Relaxed structures from a DFT study of Hf on Al's site in Al2O3 (R-3c)

They can include metastable forms and reference structures, such as a clean host or a free molecule. Learned potentials proposed many of the starting structures, and made any amorphous part.

A periodic cell (Al31HfO48, charge -2, atomic moments summing to 0.7 μB), relaxed in r2SCAN:
80
Lattice="-4.7595 -8.2436 0 -9.5189 0 0 -4.7595 -2.7479 -8.6638" pbc="T T T"
Al -9.501 -8.141 -8.525
Al -14.27 -8.286 -8.411
Al -11.91 -4.155 -8.414
Al -7.081 -3.961 -8.127
O -13.39 -9.641 -7.552
O -8.545 -9.451 -7.648
O -15.903 -8.361 -7.558
O -11.13 -8.343 -7.638
O -13.538 -6.836 -7.574
O -8.781 -6.724 -7.58
O -6.208 -5.584 -7.599
O -10.977 -5.513 -7.568
O -13.527 -4.403 -7.615
O -8.84 -4.222 -7.555
O -11.214 -2.645 -7.557
Hf -5.047 -2.7 -6.84
Al -11.889 -6.911 -6.748
Al -7.146 -6.89 -6.734
Al -9.572 -2.749 -6.687
Al -14.275 -5.546 -6.264
Al -9.539 -5.5 -6.26
Al -12.002 -9.682 -6.184
Al -16.693 -9.614 -6.247
O -15.05 -9.715 -5.384
O -12.634 -8.134 -5.417
O -7.882 -8.122 -5.391
O -15.21 -6.891 -5.384
O -10.438 -6.877 -5.406
O -12.622 -5.621 -5.423
O -7.882 -5.606 -5.417
O -10.288 -4.032 -5.42
O -12.821 -2.714 -5.363
O -5.471 -4.103 -5.283
O -8.182 -2.767 -5.31
O -10.299 -9.649 -5.226
Al -11.919 -4.117 -4.581
Al -7.167 -4.119 -4.565
Al -14.273 -8.246 -4.485
Al -9.516 -8.21 -4.51
Al -11.901 -6.866 -4.093
Al -7.13 -6.867 -4.072
Al -4.754 -2.712 -4.051
Al -9.552 -2.735 -4.027
O -13.533 -6.947 -3.294
O -11.161 -5.395 -3.257
O -6.444 -5.35 -3.268
O -3.827 -4.103 -3.26
O -11.213 -2.9 -3.289
O -8.761 -1.242 -3.289
O -10.986 -8.202 -3.19
O -6.234 -8.224 -3.176
O -8.789 -6.968 -3.239
O -8.623 -4.125 -3.216
O -6.424 -2.84 -3.234
O -4.026 -1.247 -3.187
Al -4.733 -5.461 -2.507
Al -9.525 -5.501 -2.388
Al -7.181 -1.351 -2.397
Al -2.376 -1.415 -2.319
Al -9.525 -8.253 -1.889
Al -11.88 -4.101 -1.929
Al -7.118 -4.116 -1.924
Al -14.423 -8.24 -1.676
O -10.33 -1.689 -1.375
O -5.473 -6.477 -1.265
O -12.668 -8.35 -1.051
O -7.913 -8.35 -1.054
O -10.252 -6.778 -1.06
O -12.772 -5.453 -1.115
O -8.053 -5.507 -1.082
O -10.242 -4.309 -1.079
O -5.461 -4.115 -1.104
O -7.842 -2.66 -1.085
O -3.116 -2.651 -1.089
O -5.708 -1.347 -1.054
Al -7.064 -6.855 -0.282
Al -9.52 -2.818 -0.273
Al -11.91 -6.841 -0.24
Al -4.721 -2.687 -0.24
O -5.817 -8.184 -0.021

A periodic cell (Al31HfO48, charge +1), relaxed in HSE06:
80
Lattice="-4.7595 -8.2436 0 -9.5189 0 0 -4.7595 -2.7479 -8.6638" pbc="T T T"
Al -9.531 -8.178 -8.467
Al -7.187 -4.17 -8.465
Al -11.83 -4.143 -8.467
Al -14.276 -8.244 -8.426
O -13.386 -9.606 -7.575
O -8.515 -9.463 -7.617
O -11.164 -8.378 -7.573
O -15.901 -8.334 -7.576
O -13.542 -6.792 -7.575
O -8.783 -6.739 -7.593
O -10.959 -5.512 -7.593
O -6.196 -5.485 -7.575
O -13.449 -4.381 -7.618
O -8.807 -4.239 -7.594
O -11.187 -2.627 -7.574
O -6.582 -2.646 -7.618
Hf -4.759 -2.753 -6.864
Al -11.882 -6.87 -6.743
Al -7.145 -6.86 -6.742
Al -9.521 -2.762 -6.742
Al -9.516 -5.496 -6.257
Al -16.577 -9.563 -6.233
Al -11.984 -9.578 -6.234
Al -14.267 -5.593 -6.233
O -14.976 -9.731 -5.399
O -10.309 -9.712 -5.367
O -12.64 -8.11 -5.4
O -7.87 -8.13 -5.412
O -15.211 -6.896 -5.399
O -10.442 -6.871 -5.42
O -12.618 -5.609 -5.411
O -7.863 -5.612 -5.42
O -5.472 -4.079 -5.367
O -10.247 -4.009 -5.42
O -8.06 -2.755 -5.411
O -12.771 -2.703 -5.369
Al -9.521 -8.225 -4.562
Al -11.879 -4.128 -4.562
Al -7.152 -4.137 -4.561
Al -14.276 -8.245 -4.549
Al -11.897 -6.865 -4.083
Al -7.142 -6.875 -4.084
Al -9.51 -2.751 -4.084
Al -4.757 -2.749 -4.029
O -8.793 -6.98 -3.253
O -11.164 -5.381 -3.253
O -8.594 -4.128 -3.253
O -3.826 -4.121 -3.251
O -6.41 -2.87 -3.25
O -4.035 -1.256 -3.251
O -10.982 -8.237 -3.237
O -6.211 -8.246 -3.241
O -13.55 -6.984 -3.24
O -6.412 -5.396 -3.237
O -11.156 -2.857 -3.238
O -8.788 -1.258 -3.241
Al -9.516 -5.497 -2.414
Al -4.751 -5.499 -2.421
Al -7.142 -1.38 -2.421
Al -2.378 -1.369 -2.422
Al -14.276 -8.245 -1.922
Al -9.522 -8.24 -1.933
Al -11.89 -4.12 -1.933
Al -7.14 -4.13 -1.933
O -12.633 -8.353 -1.053
O -7.877 -8.365 -1.107
O -10.238 -6.758 -1.088
O -5.486 -6.771 -1.052
O -12.818 -5.483 -1.107
O -8.065 -5.493 -1.088
O -10.247 -4.244 -1.089
O -5.486 -4.231 -1.096
O -7.855 -2.645 -1.107
O -3.111 -2.64 -1.095
O -10.43 -1.37 -1.053
O -5.675 -1.378 -1.096
Al -7.178 -6.865 -0.268
Al -11.87 -6.839 -0.269
Al -9.503 -2.789 -0.268
Al -4.758 -2.75 -0.248

A periodic cell (Al31HfO48, net moment 1 μB), relaxed in HSE06:
80
Lattice="-4.7595 -8.2436 0 -9.5189 0 0 -4.7595 -2.7479 -8.6638" pbc="T T T"
Al -9.522 -8.185 -8.467
Al -7.188 -4.156 -8.468
Al -11.846 -4.147 -8.469
Al -14.279 -8.244 -8.433
O -13.406 -9.595 -7.578
O -8.474 -9.408 -7.604
O -11.165 -8.372 -7.585
O -15.884 -8.32 -7.578
O -13.543 -6.815 -7.578
O -8.78 -6.73 -7.603
O -10.958 -5.517 -7.603
O -6.202 -5.484 -7.587
O -13.426 -4.444 -7.602
O -8.817 -4.236 -7.602
O -11.189 -2.629 -7.586
O -6.647 -2.636 -7.603
Hf -4.766 -2.754 -6.907
Al -11.887 -6.874 -6.748
Al -7.14 -6.858 -6.748
Al -9.528 -2.754 -6.749
Al -9.519 -5.495 -6.272
Al -16.595 -9.56 -6.242
Al -11.979 -9.59 -6.24
Al -14.262 -5.581 -6.241
O -14.983 -9.725 -5.402
O -10.328 -9.674 -5.379
O -12.644 -8.115 -5.401
O -7.867 -8.115 -5.409
O -15.208 -6.895 -5.401
O -10.441 -6.864 -5.429
O -12.612 -5.618 -5.408
O -7.871 -5.611 -5.429
O -5.493 -4.114 -5.379
O -10.245 -4.012 -5.43
O -8.078 -2.757 -5.409
O -12.736 -2.703 -5.383
Al -9.529 -8.228 -4.576
Al -11.882 -4.119 -4.577
Al -7.145 -4.139 -4.576
Al -14.278 -8.244 -4.534
Al -11.903 -6.863 -4.091
Al -7.143 -6.877 -4.091
Al -9.511 -2.747 -4.091
Al -4.762 -2.747 -4.13
O -8.798 -6.976 -3.261
O -11.162 -5.377 -3.262
O -8.596 -4.131 -3.263
O -3.831 -4.113 -3.273
O -6.407 -2.869 -3.271
O -4.04 -1.26 -3.273
O -10.982 -8.226 -3.241
O -6.214 -8.242 -3.239
O -13.55 -6.983 -3.239
O -6.422 -5.397 -3.24
O -11.153 -2.861 -3.241
O -8.793 -1.26 -3.24
Al -9.519 -5.495 -2.417
Al -4.753 -5.49 -2.436
Al -7.138 -1.382 -2.437
Al -2.387 -1.37 -2.436
Al -14.277 -8.244 -1.865
Al -9.528 -8.243 -1.948
Al -11.893 -4.115 -1.949
Al -7.136 -4.131 -1.948
O -12.603 -8.357 -1.079
O -7.885 -8.363 -1.124
O -10.244 -6.756 -1.097
O -5.499 -6.741 -1.075
O -12.817 -5.477 -1.126
O -8.066 -5.496 -1.096
O -10.246 -4.239 -1.097
O -5.484 -4.227 -1.103
O -7.854 -2.651 -1.127
O -3.117 -2.639 -1.103
O -10.451 -1.394 -1.074
O -5.675 -1.382 -1.103
Al -7.179 -6.872 -0.26
Al -11.88 -6.834 -0.262
Al -9.495 -2.784 -0.261
Al -4.759 -2.749 -0.257

A periodic cell (Al31HfO48, charge -1), relaxed in HSE06:
80
Lattice="-4.7595 -8.2436 0 -9.5189 0 0 -4.7595 -2.7479 -8.6638" pbc="T T T"
Al -9.528 -8.162 -8.48
Al -11.825 -4.155 -8.482
Al -7.206 -4.171 -8.482
Al -14.278 -8.245 -8.438
O -13.414 -9.591 -7.584
O -8.465 -9.362 -7.562
O -11.165 -8.374 -7.586
O -15.875 -8.316 -7.585
O -13.545 -6.825 -7.584
O -8.772 -6.722 -7.614
O -10.955 -5.529 -7.615
O -6.201 -5.482 -7.588
O -13.393 -4.476 -7.56
O -8.828 -4.233 -7.614
O -11.191 -2.628 -7.588
O -6.696 -2.648 -7.566
Hf -4.76 -2.749 -7.015
Al -11.891 -6.882 -6.741
Al -7.132 -6.857 -6.741
Al -9.534 -2.748 -6.741
Al -9.519 -5.496 -6.29
Al -16.594 -9.554 -6.218
Al -11.984 -9.593 -6.217
Al -14.255 -5.584 -6.217
O -14.982 -9.729 -5.411
O -10.315 -9.691 -5.399
O -12.642 -8.112 -5.411
O -7.885 -8.1 -5.43
O -15.212 -6.893 -5.411
O -10.432 -6.865 -5.444
O -12.59 -5.611 -5.43
O -7.876 -5.603 -5.444
O -5.488 -4.092 -5.4
O -10.248 -4.021 -5.444
O -8.081 -2.779 -5.432
O -12.75 -2.708 -5.4
Al -9.532 -8.232 -4.588
Al -11.881 -4.117 -4.587
Al -7.143 -4.14 -4.588
Al -14.278 -8.244 -4.385
Al -11.904 -6.86 -4.103
Al -7.144 -6.88 -4.103
Al -9.507 -2.747 -4.103
Al -4.76 -2.747 -4.144
O -10.962 -8.23 -3.27
O -6.283 -8.243 -3.314
O -8.8 -6.972 -3.266
O -13.516 -6.923 -3.314
O -11.157 -5.378 -3.266
O -6.43 -5.378 -3.27
O -8.598 -4.136 -3.267
O -3.835 -4.116 -3.283
O -11.164 -2.878 -3.27
O -6.407 -2.863 -3.282
O -8.758 -1.319 -3.313
O -4.034 -1.262 -3.283
Al -4.755 -5.539 -2.48
Al -7.178 -1.356 -2.481
Al -2.344 -1.347 -2.479
Al -9.518 -5.496 -2.425
Al -9.522 -8.255 -1.963
Al -11.907 -4.115 -1.963
Al -7.128 -4.118 -1.963
O -7.876 -8.36 -1.121
O -12.476 -8.338 -1.138
O -10.227 -6.757 -1.098
O -5.578 -6.641 -1.135
O -12.82 -5.487 -1.121
O -8.073 -5.479 -1.098
O -10.255 -4.254 -1.098
O -5.485 -4.207 -1.113
O -3.135 -2.651 -1.113
O -7.862 -2.642 -1.122
O -10.5 -1.511 -1.134
O -5.658 -1.392 -1.113
Al -14.275 -8.245 -1.016
Al -4.759 -2.749 -0.275
Al -7.211 -6.854 -0.243
Al -11.85 -6.815 -0.242
Al -9.496 -2.819 -0.241

A periodic cell (Al31HfO48, charge -2, net moment 1 μB), relaxed in HSE06:
80
Lattice="-4.7595 -8.2436 0 -9.5189 0 0 -4.7595 -2.7479 -8.6638" pbc="T T T"
Al -9.526 -8.154 -8.467
Al -7.206 -4.174 -8.483
Al -14.271 -8.279 -8.442
Al -11.965 -4.065 -8.4
O -13.381 -9.606 -7.595
O -8.466 -9.316 -7.574
O -11.157 -8.364 -7.591
O -15.869 -8.309 -7.59
O -13.547 -6.91 -7.571
O -8.795 -6.699 -7.609
O -10.982 -5.487 -7.605
O -6.249 -5.513 -7.589
O -8.824 -4.227 -7.611
O -11.106 -2.579 -7.602
O -6.648 -2.641 -7.638
O -13.461 -4.663 -7.449
Hf -4.669 -2.818 -7.011
Al -11.898 -6.882 -6.748
Al -7.152 -6.87 -6.748
Al -9.494 -2.737 -6.742
Al -9.522 -5.488 -6.292
Al -16.58 -9.568 -6.249
Al -11.92 -9.614 -6.248
Al -14.264 -5.622 -6.156
O -10.417 -6.866 -5.453
O -14.963 -9.73 -5.411
O -10.274 -9.712 -5.404
O -12.613 -8.14 -5.411
O -7.874 -8.109 -5.438
O -15.223 -6.917 -5.402
O -12.569 -5.635 -5.402
O -7.875 -5.606 -5.433
O -5.479 -4.113 -5.36
O -10.231 -4.017 -5.431
O -8.047 -2.785 -5.443
O -12.706 -2.717 -5.384
Al -9.516 -8.242 -4.604
Al -11.866 -4.129 -4.572
Al -7.131 -4.145 -4.576
Al -14.263 -8.257 -4.385
Al -11.891 -6.872 -4.109
Al -7.138 -6.888 -4.101
Al -4.75 -2.751 -4.148
Al -9.497 -2.745 -4.104
O -13.522 -6.904 -3.359
O -6.279 -8.254 -3.324
O -10.926 -8.237 -3.312
O -8.791 -6.968 -3.273
O -11.145 -5.381 -3.263
O -6.426 -5.388 -3.251
O -8.589 -4.13 -3.261
O -3.827 -4.116 -3.275
O -11.151 -2.879 -3.257
O -6.402 -2.862 -3.267
O -8.741 -1.327 -3.314
O -4.024 -1.268 -3.287
Al -4.745 -5.554 -2.467
Al -7.156 -1.337 -2.466
Al -2.343 -1.341 -2.472
Al -9.51 -5.495 -2.42
Al -9.527 -8.254 -1.971
Al -11.909 -4.099 -1.953
Al -7.134 -4.096 -1.947
O -12.427 -8.205 -1.315
O -7.888 -8.356 -1.142
O -10.214 -6.744 -1.106
O -5.531 -6.686 -1.109
O -12.821 -5.46 -1.126
O -8.055 -5.483 -1.108
O -10.252 -4.252 -1.1
O -5.502 -4.205 -1.099
O -7.89 -2.607 -1.096
O -3.162 -2.644 -1.112
O -10.522 -1.507 -1.124
O -5.687 -1.367 -1.119
Al -14.187 -8.299 -0.985
Al -7.188 -6.869 -0.259
Al -4.808 -2.714 -0.27
Al -11.863 -6.811 -0.248
Al -9.518 -2.838 -0.193

A periodic cell (Al31HfO48, charge -3), relaxed in HSE06:
80
Lattice="-4.7595 -8.2436 0 -9.5189 0 0 -4.7595 -2.7479 -8.6638" pbc="T T T"
O -13.804 -3.836 -8.581
Al -7.222 -4.172 -8.507
Al -14.226 -8.195 -8.397
Al -9.46 -8.248 -8.396
Al -11.96 -3.987 -8.317
O -10.945 -2.431 -7.652
O -8.412 -9.512 -7.607
O -13.507 -6.722 -7.555
O -6.216 -5.453 -7.584
O -8.8 -4.256 -7.571
O -6.575 -2.684 -7.608
O -13.318 -9.554 -7.529
O -11.108 -8.412 -7.529
O -15.843 -8.244 -7.547
O -8.745 -6.764 -7.549
O -10.93 -5.598 -7.544
Hf -4.63 -3.022 -6.802
Al -11.874 -6.96 -6.684
Al -7.099 -6.822 -6.719
Al -9.437 -2.723 -6.732
Al -16.584 -9.55 -6.264
Al -9.488 -5.543 -6.26
Al -11.87 -9.661 -6.207
Al -14.238 -5.532 -6.113
Al -12.041 -4.149 -5.808
O -10.247 -4.023 -5.483
O -14.977 -9.72 -5.362
O -12.613 -8.205 -5.364
O -7.856 -8.115 -5.404
O -15.192 -6.878 -5.363
O -10.385 -6.915 -5.395
O -7.866 -5.61 -5.384
O -8.086 -2.763 -5.373
O -10.277 -9.76 -5.333
O -12.549 -5.795 -5.321
O -5.609 -4.075 -5.192
O -12.764 -2.589 -5.219
Al -9.514 -8.286 -4.549
Al -7.216 -4.123 -4.474
Al -14.255 -8.258 -4.437
Al -7.142 -6.888 -4.059
Al -9.641 -2.786 -4.054
Al -11.856 -6.842 -3.985
Al -4.753 -2.816 -3.997
O -6.251 -8.247 -3.261
O -10.939 -8.27 -3.243
O -13.549 -6.997 -3.23
O -8.78 -6.99 -3.23
O -8.633 -4.142 -3.242
O -6.431 -2.874 -3.166
O -11.172 -2.848 -3.184
O -4.074 -1.262 -3.21
O -11.122 -5.481 -3.116
O -6.459 -5.433 -3.149
O -3.956 -4.167 -3.144
O -8.808 -1.296 -3.145
Al -2.421 -1.39 -2.479
Al -4.762 -5.562 -2.366
Al -9.517 -5.51 -2.365
Al -7.116 -1.384 -2.35
Al -11.932 -4.135 -2.118
Al -9.542 -8.245 -1.899
Al -7.117 -4.14 -1.87
Al -14.209 -8.402 -1.633
O -12.399 -8.188 -1.228
O -10.694 -1.459 -1.213
O -7.936 -8.333 -1.075
O -12.813 -5.472 -1.073
O -10.232 -4.241 -1.07
O -7.842 -2.689 -1.085
O -3.21 -2.682 -1.089
O -5.457 -6.834 -1.008
O -10.154 -6.723 -1.049
O -8.025 -5.496 -1.033
O -5.512 -4.301 -0.999
O -5.683 -1.389 -1.035
Al -11.8 -6.769 -0.261
Al -9.567 -2.749 -0.3
Al -7.148 -6.904 -0.202
Al -4.799 -2.78 -0.227

A periodic cell (Al31HfO48, charge -5), relaxed in HSE06:
80
Lattice="-4.7595 -8.2436 0 -9.5189 0 0 -4.7595 -2.7479 -8.6638" pbc="T T T"
Al -14.31 -8.255 -8.44
Al -11.893 -4.159 -8.424
Al -9.672 -8.354 -8.115
O -11.436 -8.01 -8.06
O -11.317 -10.542 -7.863
Al -6.931 -4.046 -7.796
O -8.451 -9.64 -7.666
O -13.483 -9.592 -7.555
O -15.917 -8.393 -7.578
O -13.585 -6.816 -7.555
O -6.207 -5.728 -7.62
O -10.938 -5.471 -7.571
O -13.492 -4.399 -7.585
O -11.146 -2.677 -7.622
O -8.813 -6.789 -7.546
O -8.786 -4.226 -7.542
Al -11.894 -6.88 -6.785
Al -7.153 -6.958 -6.705
Al -9.587 -2.74 -6.72
Hf -4.971 -2.73 -6.457
O -10.273 -8.892 -6.378
Al -16.665 -9.678 -6.267
Al -11.949 -9.696 -6.257
Al -14.261 -5.594 -6.243
Al -9.513 -5.504 -6.217
O -15.084 -9.717 -5.381
O -12.643 -8.177 -5.419
O -7.858 -8.173 -5.412
O -15.213 -6.95 -5.39
O -10.451 -6.804 -5.369
O -12.597 -5.698 -5.421
O -7.83 -5.609 -5.419
O -10.274 -4.066 -5.38
O -12.567 -2.86 -5.416
O -8.336 -2.691 -5.372
Al -6.935 -3.828 -5.173
O -5.206 -4.362 -5.036
Al -9.58 -8.535 -4.781
Al -14.302 -8.286 -4.535
Al -11.897 -4.202 -4.533
Al -11.873 -6.919 -4.127
Al -7.165 -6.837 -4.044
Al -9.563 -2.802 -4.029
Al -4.754 -2.754 -3.907
O -10.985 -8.327 -3.303
O -8.831 -6.984 -3.292
O -11.182 -5.423 -3.254
O -6.206 -8.261 -3.197
O -13.518 -7.006 -3.244
O -8.687 -4.131 -3.197
O -3.748 -4.128 -3.168
O -6.472 -2.898 -3.218
O -8.808 -1.277 -3.222
O -6.406 -5.524 -3.081
O -11.141 -2.858 -3.142
O -3.965 -1.303 -3.102
Al -9.549 -5.517 -2.45
Al -7.15 -1.426 -2.397
Al -4.734 -5.484 -2.309
Al -2.376 -1.362 -2.192
Al -7.155 -4.168 -2.052
Al -9.508 -8.246 -2.009
Al -14.282 -8.239 -1.899
Al -11.902 -4.103 -1.878
O -7.92 -8.242 -1.181
O -8.201 -5.498 -1.185
O -5.444 -4.141 -1.194
O -12.618 -8.393 -1.098
O -10.299 -6.792 -1.131
O -5.412 -6.735 -1.064
O -12.762 -5.503 -1.106
O -10.273 -4.259 -1.062
O -7.873 -2.677 -1.085
O -5.686 -1.376 -1.087
O -3.096 -2.663 -1.037
O -10.403 -1.355 -1.002
Al -7.202 -6.765 -0.415
Al -11.909 -6.869 -0.271
Al -4.716 -2.763 -0.251
Al -9.519 -2.784 -0.223

A periodic cell (Al31HfO48, charge -4, net moment 1 μB), relaxed in HSE06:
80
Lattice="-4.7595 -8.2436 0 -9.5189 0 0 -4.7595 -2.7479 -8.6638" pbc="T T T"
Al -7.232 -4.183 -8.49
Al -9.469 -8.264 -8.415
Al -14.233 -8.209 -8.409
Al -11.913 -4.067 -8.201
O -6.366 -5.565 -7.682
O -10.965 -2.47 -7.677
O -8.417 -9.504 -7.638
O -15.846 -8.284 -7.55
O -8.783 -6.78 -7.559
O -10.933 -5.617 -7.562
O -8.827 -4.262 -7.571
O -6.581 -2.705 -7.6
O -13.327 -9.582 -7.54
O -11.11 -8.43 -7.536
O -13.496 -6.804 -7.543
Hf -4.585 -3.072 -6.787
Al -11.881 -6.986 -6.675
Al -7.131 -6.861 -6.738
Al -9.456 -2.727 -6.73
Al -16.605 -9.563 -6.283
Al -9.5 -5.548 -6.263
Al -11.86 -9.694 -6.217
Al -14.246 -5.525 -6.135
Al -12.066 -4.135 -5.674
O -10.248 -4.033 -5.46
O -14.974 -9.726 -5.379
O -12.607 -8.239 -5.364
O -7.865 -8.109 -5.424
O -15.209 -6.881 -5.385
O -10.383 -6.927 -5.406
O -7.884 -5.613 -5.384
O -8.094 -2.774 -5.368
O -10.265 -9.777 -5.343
O -12.54 -5.828 -5.326
O -5.622 -4.074 -5.158
O -12.711 -2.518 -5.179
Al -9.509 -8.298 -4.561
Al -14.262 -8.257 -4.451
Al -7.222 -4.133 -4.471
Al -7.146 -6.887 -4.074
Al -11.858 -6.857 -3.974
Al -9.626 -2.775 -4.047
Al -4.758 -2.809 -4.013
O -10.912 -8.284 -3.28
O -6.263 -8.254 -3.279
O -13.577 -6.964 -3.29
O -8.777 -6.985 -3.235
O -6.466 -5.433 -3.154
O -3.928 -4.157 -3.172
O -8.629 -4.138 -3.234
O -6.438 -2.863 -3.151
O -11.148 -2.84 -3.162
O -4.069 -1.257 -3.205
O -11.117 -5.479 -3.12
O -8.811 -1.292 -3.145
Al -2.409 -1.384 -2.455
Al -9.512 -5.504 -2.358
Al -4.759 -5.546 -2.391
Al -7.119 -1.368 -2.326
Al -11.911 -4.124 -2.098
Al -9.542 -8.246 -1.911
Al -7.129 -4.135 -1.865
Al -14.173 -8.392 -1.608
O -12.371 -8.07 -1.396
O -10.678 -1.439 -1.164
O -7.938 -8.338 -1.079
O -10.148 -6.723 -1.055
O -12.813 -5.448 -1.089
O -10.208 -4.228 -1.06
O -3.228 -2.665 -1.121
O -5.459 -6.825 -1.027
O -8.015 -5.514 -1.042
O -5.512 -4.301 -1.021
O -7.838 -2.703 -1.049
O -5.694 -1.382 -1.029
Al -11.814 -6.785 -0.288
Al -7.143 -6.921 -0.199
Al -4.8 -2.79 -0.241
Al -9.555 -2.691 -0.175
O -8.906 -0.962 -0.007

A periodic cell (Al31HfO48, charge +1), relaxed in DD-RSH-CAM:
80
Lattice="-4.7595 -8.2436 0 -9.5189 0 0 -4.7595 -2.7479 -8.6638" pbc="T T T"
Al -9.527 -8.18 -8.468
Al -7.189 -4.165 -8.468
Al -11.834 -4.146 -8.469
Al -14.276 -8.245 -8.423
O -13.385 -9.606 -7.573
O -8.518 -9.473 -7.622
O -11.165 -8.377 -7.574
O -15.9 -8.334 -7.573
O -13.543 -6.792 -7.573
O -8.784 -6.737 -7.594
O -10.958 -5.511 -7.594
O -6.197 -5.483 -7.574
O -13.456 -4.373 -7.622
O -8.807 -4.24 -7.593
O -11.188 -2.627 -7.574
O -6.574 -2.643 -7.623
Hf -4.756 -2.75 -6.854
Al -11.88 -6.869 -6.741
Al -7.146 -6.859 -6.741
Al -9.523 -2.763 -6.741
Al -9.517 -5.497 -6.26
Al -16.573 -9.56 -6.236
Al -11.989 -9.576 -6.235
Al -14.266 -5.6 -6.235
O -14.977 -9.73 -5.399
O -10.306 -9.713 -5.372
O -12.641 -8.111 -5.4
O -7.867 -8.128 -5.412
O -15.211 -6.896 -5.4
O -10.442 -6.871 -5.419
O -12.619 -5.613 -5.411
O -7.864 -5.613 -5.42
O -5.472 -4.075 -5.374
O -10.244 -4.01 -5.42
O -8.064 -2.754 -5.411
O -12.772 -2.706 -5.372
Al -9.522 -8.227 -4.561
Al -11.877 -4.128 -4.56
Al -7.15 -4.138 -4.56
Al -14.276 -8.245 -4.545
Al -11.897 -6.866 -4.086
Al -7.141 -6.874 -4.086
Al -9.512 -2.751 -4.086
Al -4.757 -2.748 -4.025
O -8.794 -6.983 -3.254
O -11.165 -5.378 -3.254
O -8.59 -4.128 -3.254
O -10.98 -8.236 -3.236
O -6.21 -8.247 -3.242
O -13.551 -6.984 -3.241
O -6.412 -5.394 -3.237
O -3.823 -4.117 -3.249
O -11.157 -2.858 -3.236
O -6.409 -2.873 -3.249
O -8.788 -1.258 -3.242
O -4.038 -1.255 -3.249
Al -9.517 -5.497 -2.413
Al -4.749 -5.498 -2.421
Al -7.142 -1.382 -2.421
Al -2.38 -1.367 -2.421
Al -14.276 -8.245 -1.928
Al -9.525 -8.24 -1.933
Al -11.888 -4.119 -1.933
Al -7.137 -4.133 -1.933
O -12.634 -8.355 -1.054
O -7.88 -8.365 -1.11
O -10.242 -6.754 -1.087
O -5.484 -6.77 -1.054
O -12.818 -5.481 -1.11
O -8.067 -5.497 -1.087
O -10.241 -4.243 -1.087
O -5.482 -4.236 -1.091
O -7.853 -2.648 -1.111
O -3.109 -2.636 -1.091
O -10.431 -1.368 -1.054
O -5.681 -1.379 -1.091
Al -7.177 -6.868 -0.265
Al -11.874 -6.838 -0.265
Al -9.499 -2.786 -0.264
Al -4.757 -2.75 -0.243

A periodic cell (Al31HfO48, net moment 1 μB), relaxed in DD-RSH-CAM:
80
Lattice="-4.7595 -8.2436 0 -9.5189 0 0 -4.7595 -2.7479 -8.6638" pbc="T T T"
Al -9.516 -8.189 -8.469
Al -7.188 -4.151 -8.471
Al -11.85 -4.149 -8.472
Al -14.278 -8.245 -8.428
O -13.407 -9.596 -7.576
O -8.47 -9.414 -7.621
O -11.165 -8.369 -7.586
O -15.881 -8.319 -7.577
O -13.543 -6.817 -7.577
O -8.782 -6.729 -7.605
O -10.956 -5.516 -7.606
O -6.205 -5.486 -7.587
O -13.429 -4.447 -7.618
O -8.816 -4.238 -7.604
O -11.184 -2.63 -7.588
O -6.646 -2.63 -7.616
Hf -4.762 -2.754 -6.885
Al -11.885 -6.873 -6.748
Al -7.142 -6.858 -6.749
Al -9.529 -2.757 -6.748
Al -9.519 -5.495 -6.276
Al -16.594 -9.56 -6.25
Al -11.982 -9.585 -6.244
Al -14.261 -5.583 -6.248
O -14.985 -9.727 -5.404
O -10.335 -9.67 -5.365
O -12.645 -8.113 -5.403
O -7.865 -8.116 -5.409
O -15.209 -6.894 -5.404
O -10.443 -6.863 -5.429
O -12.614 -5.62 -5.409
O -7.871 -5.613 -5.43
O -5.495 -4.123 -5.364
O -10.244 -4.012 -5.43
O -8.077 -2.754 -5.41
O -12.733 -2.701 -5.37
Al -9.532 -8.225 -4.573
Al -11.879 -4.119 -4.573
Al -7.149 -4.143 -4.572
Al -14.279 -8.244 -4.539
Al -11.902 -6.861 -4.095
Al -7.144 -6.877 -4.095
Al -9.51 -2.749 -4.096
Al -4.762 -2.747 -4.115
O -8.799 -6.978 -3.261
O -11.163 -5.374 -3.262
O -8.594 -4.132 -3.262
O -3.826 -4.113 -3.269
O -6.409 -2.874 -3.268
O -4.044 -1.254 -3.268
O -10.983 -8.227 -3.238
O -6.214 -8.245 -3.245
O -13.552 -6.982 -3.247
O -6.421 -5.399 -3.237
O -11.152 -2.859 -3.238
O -8.792 -1.258 -3.247
Al -9.519 -5.496 -2.414
Al -4.749 -5.492 -2.433
Al -7.141 -1.385 -2.434
Al -2.387 -1.367 -2.433
Al -14.277 -8.243 -1.882
Al -9.532 -8.24 -1.947
Al -11.889 -4.111 -1.948
Al -7.135 -4.135 -1.948
O -12.613 -8.36 -1.079
O -7.89 -8.362 -1.127
O -10.248 -6.751 -1.094
O -5.492 -6.749 -1.074
O -12.813 -5.473 -1.131
O -8.068 -5.5 -1.095
O -10.24 -4.239 -1.095
O -5.48 -4.232 -1.1
O -7.852 -2.655 -1.131
O -3.115 -2.633 -1.1
O -10.447 -1.381 -1.072
O -5.681 -1.382 -1.101
Al -7.177 -6.872 -0.258
Al -11.885 -6.836 -0.259
Al -9.494 -2.78 -0.258
Al -4.759 -2.749 -0.255
